Relaxed structures: Fe3Pt

A uniaxial stress strained Fe3Pt along [110]. Positive strain is tensile. The atoms and the rest of the lattice relaxed, so that the only stress is the imposed one.

Fe3Pt (Pm-3m), +1.5% uniaxial strain along [110], spin-polarized, relaxed in r2SCAN (VASP):
{"group": "Cmmm", "cell": {"a": 5.372, "b": 5.525, "c": 3.499}, "sites": [["Fe", "2b", 0, 0.5, 0], ["Fe", "4f", 0.25, 0.25, 0.5], ["Pt", "2a", 0, 0, 0]]}

Fe3Pt (Pm-3m), +3% uniaxial strain along [110], spin-polarized, relaxed in r2SCAN (VASP):
{"group": "Cmmm", "cell": {"a": 5.451, "b": 5.554, "c": 3.436}, "sites": [["Fe", "2b", 0, 0.5, 0], ["Fe", "4f", 0.25, 0.25, 0.5], ["Pt", "2a", 0, 0, 0]]}

Fe3Pt (Pm-3m), +3% uniaxial strain along [110], spin-polarized, relaxed in PBEsol (Quantum ESPRESSO):
{"group": "Cmmm", "cell": {"a": 5.28, "b": 5.357, "c": 3.541}, "sites": [["Fe", "2b", 0, 0.5, 0], ["Fe", "4f", 0.25, 0.25, 0.5], ["Pt", "2a", 0, 0, 0]]}

Fe3Pt (Pm-3m), +4.5% uniaxial strain along [110], spin-polarized, relaxed in r2SCAN (VASP):
{"group": "Cmmm", "cell": {"a": 5.531, "b": 5.58, "c": 3.379}, "sites": [["Fe", "2b", 0, 0.5, 0], ["Fe", "4f", 0.25, 0.25, 0.5], ["Pt", "2a", 0, 0, 0]]}

Fe3Pt (Pm-3m), +4.5% uniaxial strain along [110], spin-polarized, relaxed in PBEsol (Quantum ESPRESSO):
{"group": "Cmmm", "cell": {"a": 5.353, "b": 5.435, "c": 3.45}, "sites": [["Fe", "2b", 0, 0.5, 0], ["Fe", "4f", 0.25, 0.25, 0.5], ["Pt", "2a", 0, 0, 0]]}

Fe3Pt (Pm-3m), +4.5% uniaxial strain along [110], other dimensions held, spin-polarized, relaxed in r2SCAN (VASP):
{"group": "Cmmm", "cell": {"a": 5.293, "b": 5.531, "c": 3.742}, "sites": [["Fe", "2b", 0, 0.5, 0], ["Fe", "4f", 0.25, 0.25, 0.5], ["Pt", "2a", 0, 0, 0]]}

Fe3Pt (Pm-3m), +4.5% uniaxial strain along [110], other dimensions held, spin-polarized, relaxed in PBEsol (Quantum ESPRESSO):
{"group": "Cmmm", "cell": {"a": 5.201, "b": 5.435, "c": 3.678}, "sites": [["Fe", "2b", 0, 0.5, 0], ["Fe", "4f", 0.25, 0.25, 0.5], ["Pt", "2a", 0, 0, 0]]}
